Relaxed structures: RbKPtC2

In RbKPtC2, every K atom was replaced by Na or Cs. Each began in the structure of RbKPtC2, and the atoms and the lattice relaxed within its symmetry.

RbKPtC2 (P3m1), relaxed in PBEsol (Quantum ESPRESSO):
{"group": "P3m1", "cell": {"a": 5.221, "c": 5.182}, "sites": [["C", "1c", "2/3", "1/3", 0.0947], ["C", "1c", "2/3", "1/3", 0.3413], ["K", "1b", "1/3", "2/3", 0.4584], ["Pt", "1c", "2/3", "1/3", 0.7176], ["Rb", "1a", 0, 0, 0.0083]]}

RbKPtC2 (P3m1), relaxed in LDA (GPAW):
{"group": "P3m1", "cell": {"a": 5.101, "c": 5.139}, "sites": [["C", "1c", "2/3", "1/3", 0.0946], ["C", "1c", "2/3", "1/3", 0.3413], ["K", "1b", "1/3", "2/3", 0.4565], ["Pt", "1c", "2/3", "1/3", 0.7175], ["Rb", "1a", 0, 0, 0.0105]]}

RbKPtC2 (P3m1), relaxed in rSCAN (GPAW):
{"group": "P3m1", "cell": {"a": 5.26, "c": 5.198}, "sites": [["C", "1c", "2/3", "1/3", 0.0964], ["C", "1c", "2/3", "1/3", 0.3398], ["K", "1b", "1/3", "2/3", 0.4523], ["Pt", "1c", "2/3", "1/3", 0.7175], ["Rb", "1a", 0, 0, 0.0142]]}

RbKPtC2 (P3m1), relaxed in TM (VASP):
{"group": "P3m1", "cell": {"a": 5.216, "c": 5.211}, "sites": [["C", "1c", "2/3", "1/3", 0.0954], ["C", "1c", "2/3", "1/3", 0.3398], ["K", "1b", "1/3", "2/3", 0.4502], ["Pt", "1c", "2/3", "1/3", 0.7172], ["Rb", "1a", 0, 0, 0.0176]]}

RbNaPtC2 (P3m1), relaxed in PBEsol (Quantum ESPRESSO):
{"group": "P3m1", "cell": {"a": 5.05, "c": 5.161}, "sites": [["C", "1c", "2/3", "1/3", 0.0632], ["C", "1c", "2/3", "1/3", 0.3109], ["Na", "1b", "1/3", "2/3", 0.5172], ["Pt", "1c", "2/3", "1/3", 0.6865], ["Rb", "1a", 0, 0, 0.0425]]}

RbNaPtC2 (P3m1), relaxed in r2SCAN (VASP):
{"group": "P3m1", "cell": {"a": 5.093, "c": 5.177}, "sites": [["C", "1c", "2/3", "1/3", 0.0622], ["C", "1c", "2/3", "1/3", 0.3075], ["Na", "1b", "1/3", "2/3", 0.5188], ["Pt", "1c", "2/3", "1/3", 0.6843], ["Rb", "1a", 0, 0, 0.0474]]}

RbNaPtC2 (P3m1), relaxed in LDA (GPAW):
{"group": "P3m1", "cell": {"a": 4.945, "c": 5.118}, "sites": [["C", "1c", "2/3", "1/3", 0.064], ["C", "1c", "2/3", "1/3", 0.312], ["Na", "1b", "1/3", "2/3", 0.5159], ["Pt", "1c", "2/3", "1/3", 0.6874], ["Rb", "1a", 0, 0, 0.0409]]}

RbNaPtC2 (P3m1), relaxed in rSCAN (GPAW):
{"group": "P3m1", "cell": {"a": 5.085, "c": 5.177}, "sites": [["C", "1c", "2/3", "1/3", 0.0636], ["C", "1c", "2/3", "1/3", 0.3081], ["Na", "1b", "1/3", "2/3", 0.5167], ["Pt", "1c", "2/3", "1/3", 0.6851], ["Rb", "1a", 0, 0, 0.0467]]}

RbNaPtC2 (P3m1), relaxed in TM (VASP):
{"group": "P3m1", "cell": {"a": 5.025, "c": 5.191}, "sites": [["C", "1c", "2/3", "1/3", 0.0687], ["C", "1c", "2/3", "1/3", 0.3141], ["Na", "1b", "1/3", "2/3", 0.5048], ["Pt", "1c", "2/3", "1/3", 0.6906], ["Rb", "1a", 0, 0, 0.0421]]}

RbCsPtC2 (P3m1), relaxed in PBEsol (Quantum ESPRESSO):
{"group": "P3m1", "cell": {"a": 5.467, "c": 5.192}, "sites": [["C", "1c", "2/3", "1/3", 0.101], ["C", "1c", "2/3", "1/3", 0.347], ["Cs", "1b", "1/3", "2/3", 0.4508], ["Pt", "1c", "2/3", "1/3", 0.7248], ["Rb", "1a", 0, 0, 0.9968]]}

RbCsPtC2 (P3m1), relaxed in r2SCAN (VASP):
{"group": "P3m1", "cell": {"a": 5.569, "c": 5.207}, "sites": [["C", "1c", "2/3", "1/3", 0.1072], ["C", "1c", "2/3", "1/3", 0.3509], ["Cs", "1b", "1/3", "2/3", 0.4369], ["Pt", "1c", "2/3", "1/3", 0.7297], ["Rb", "1a", 0, 0, 0.9956]]}

RbCsPtC2 (P3m1), relaxed in LDA (GPAW):
{"group": "P3m1", "cell": {"a": 5.36, "c": 5.147}, "sites": [["C", "1c", "2/3", "1/3", 0.1024], ["C", "1c", "2/3", "1/3", 0.3486], ["Cs", "1b", "1/3", "2/3", 0.4443], ["Pt", "1c", "2/3", "1/3", 0.7263], ["Rb", "1a", 0, 0, 0.9987]]}

RbCsPtC2 (P3m1), relaxed in rSCAN (GPAW):
{"group": "P3m1", "cell": {"a": 5.553, "c": 5.206}, "sites": [["C", "1c", "2/3", "1/3", 0.1053], ["C", "1c", "2/3", "1/3", 0.3483], ["Cs", "1b", "1/3", "2/3", 0.4387], ["Pt", "1c", "2/3", "1/3", 0.7278], ["Rb", "1a", 0, 0, 0.0002]]}

RbCsPtC2 (P3m1), relaxed in TM (VASP):
{"group": "P3m1", "cell": {"a": 5.484, "c": 5.216}, "sites": [["C", "1c", "2/3", "1/3", 0.1057], ["C", "1c", "2/3", "1/3", 0.3497], ["Cs", "1b", "1/3", "2/3", 0.4343], ["Pt", "1c", "2/3", "1/3", 0.7284], ["Rb", "1a", 0, 0, 0.0022]]}
